Relaxed structures: Y6RhTe2

One point defect at a time was put into Y6RhTe2: Y-on-Te antisite; Rh interstitial; Te interstitial. The perfect cell has 27 atoms. Its lattice was held, and the atoms relaxed.

A neutral Y-on-Te antisite in Y6RhTe2 (P31m), 27-atom cell, relaxed in r2SCAN:
{"group": "R3", "cell": {"a": 14.496, "c": 12.032}, "sites": [["Rh", "9b", 0.0141, 0.6495, 0.3344], ["Te", "3a", 0, 0, 0.4907], ["Te", "3a", 0, 0, 0.8486], ["Te", "9b", 0.0026, 0.3396, 0.167], ["Y", "3a", 0, 0, 0.1586], ["Y", "9b", 0.0736, 0.5848, 0.8329], ["Y", "9b", 0.0763, 0.8256, 0.4796], ["Y", "9b", 0.0788, 0.829, 0.8537], ["Y", "9b", 0.1899, 0.4467, 0.6699], ["Y", "9b", 0.1909, 0.4637, 0.999], ["Y", "9b", 0.1917, 0.0647, 0.6641]]}

A neutral Y-on-Te antisite in Y6RhTe2 (P31m), 27-atom cell, relaxed in PBEsol:
{"group": "R3", "cell": {"a": 14.32, "c": 11.766}, "sites": [["Rh", "9b", 0.0077, 0.6553, 0.6671], ["Te", "3a", 0, 0, 0.1803], ["Te", "3a", 0, 0, 0.825], ["Te", "9b", 0.0015, 0.3373, 0.5003], ["Y", "3a", 0, 0, 0.494], ["Y", "9b", 0.0748, 0.5835, 0.1668], ["Y", "9b", 0.0786, 0.8282, 0.82], ["Y", "9b", 0.0801, 0.8303, 0.1795], ["Y", "9b", 0.1925, 0.452, 0.0011], ["Y", "9b", 0.1929, 0.0633, 0.999], ["Y", "9b", 0.1929, 0.4629, 0.3332]]}

A neutral Rh interstitial in Y6RhTe2 (P31m), 27-atom cell, relaxed in r2SCAN:
28
Lattice="8.3692 0 4.0107 -4.1846 7.2479 4.0107 -4.1846 -7.2479 4.0107" pbc="T T T"
Y 1.008 -1.674 2.028
Y -2.068 -0.042 2.135
Y 3.249 0.122 4.01
Y -1.394 -2.859 4.092
Rh -4.062 -2.784 4.063
Rh 8.286 -0.06 4.071
Rh 0.068 -0.039 4.083
Y -1.732 2.852 4.148
Te 4.162 -2.343 5.612
Y -3.278 -5.37 5.983
Te -0.027 -4.826 6.075
Y -1.994 -0.042 6.087
Y 0.96 1.744 6.093
Te -4.192 2.406 6.075
Te 4.144 2.398 6.129
Te -0.01 4.853 6.072
Y 1.09 -1.761 6.158
Te -4.186 -2.353 6.529
Y -1.729 2.854 8.02
Y 2.591 4.381 8.029
Y 2.335 -4.565 8.11
Rh 0.116 0.034 8.126
Y -5.048 0.106 8.138
Y 3.279 0.081 8.136
Y -1.605 -2.936 8.158
Y -1.979 -0.005 10.033
Y 1.072 -1.735 10.079
Y 0.946 1.901 10.199

A neutral Rh interstitial in Y6RhTe2 (P31m), 27-atom cell, relaxed in PBEsol:
28
Lattice="8.2679 0 3.9219 -4.1339 7.1602 3.9219 -4.1339 -7.1602 3.9219" pbc="T T T"
Rh -0.062 0.005 0.067
Y 1.004 -1.678 1.98
Y -2.066 -0.066 2.082
Y 3.236 0.121 3.916
Y -1.367 -2.839 3.988
Rh -3.989 -2.668 3.979
Rh 0.037 -0.008 3.985
Y -1.713 2.803 4.06
Te 4.104 -2.332 5.447
Y -3.215 -5.291 5.866
Te -0.011 -4.758 5.949
Y -2.004 -0.069 5.941
Te -4.144 2.367 5.934
Te -0.012 4.788 5.942
Y 1.087 -1.747 6.009
Y 0.967 1.728 5.965
Te 4.113 2.36 5.99
Te -4.152 -2.332 6.436
Y -1.718 2.81 7.835
Y 2.55 4.293 7.841
Y 2.332 -4.493 7.931
Rh 0.053 0.027 7.939
Y 3.248 0.079 7.948
Y -1.584 -2.905 7.995
Y -4.988 0.118 7.97
Y -1.985 -0.015 9.83
Y 1.061 -1.724 9.866
Y 0.952 1.88 9.951

A neutral Te interstitial in Y6RhTe2 (P31m), 27-atom cell, relaxed in r2SCAN:
28
Lattice="8.3692 0 4.0107 -4.1846 7.2479 4.0107 -4.1846 -7.2479 4.0107" pbc="T T T"
Y -1.938 -0.091 2.026
Y 1.103 1.665 2.026
Y 1.039 -1.736 2.819
Rh -0.2 0.411 4.05
Y -1.624 2.877 4.043
Y -1.686 -3.057 4.056
Y 3.546 -0.036 4.056
Te -3.115 5.459 4.062
Te -4.136 -2.459 5.941
Te 4.253 2.385 5.941
Te 0.071 -4.913 6.012
Te 4.275 -2.485 6.012
Y 1.061 -1.774 6.034
Y -1.983 -0.13 6
Y 1.159 1.684 6
Te -4.138 2.333 6.088
Te 0.104 4.782 6.088
Rh 3.97 -6.813 7.994
Y 2.56 -4.369 7.97
Y -1.705 -3.023 7.966
Y -4.92 -0.046 8.019
Y 3.525 -0.003 7.966
Rh -0.159 0.339 7.964
Y -1.594 2.825 8.032
Y 2.555 4.27 8.019
Y 1.038 -1.734 9.302
Y -1.96 -0.082 9.988
Y 1.107 1.688 9.988

A neutral Te interstitial in Y6RhTe2 (P31m), 27-atom cell, relaxed in PBEsol:
28
Lattice="8.2679 0 3.9219 -4.1339 7.1602 3.9219 -4.1339 -7.1602 3.9219" pbc="T T T"
Y -1.926 -0.089 1.991
Y 1.095 1.655 1.991
Y 1.051 -1.758 2.755
Y -1.592 2.822 3.947
Y -1.687 -3.019 3.964
Y 3.513 -0.016 3.964
Rh -0.155 0.331 4.002
Te -3.053 5.352 3.952
Te -4.106 -2.431 5.81
Te 4.213 2.372 5.81
Te 0.07 -4.823 5.881
Te 4.196 -2.441 5.881
Y 1.035 -1.73 5.889
Y -2.016 -0.109 5.873
Y 1.157 1.723 5.873
Te -4.093 2.33 5.959
Te 0.083 4.741 5.959
Rh 3.944 -6.768 7.819
Y 2.536 -4.33 7.8
Y -1.708 -2.986 7.789
Y 3.495 0.018 7.789
Rh -0.139 0.304 7.757
Y -4.856 -0.037 7.852
Y -1.573 2.788 7.858
Y 2.515 4.219 7.852
Y 1.039 -1.736 9.064
Y -1.952 -0.075 9.762
Y 1.096 1.684 9.762
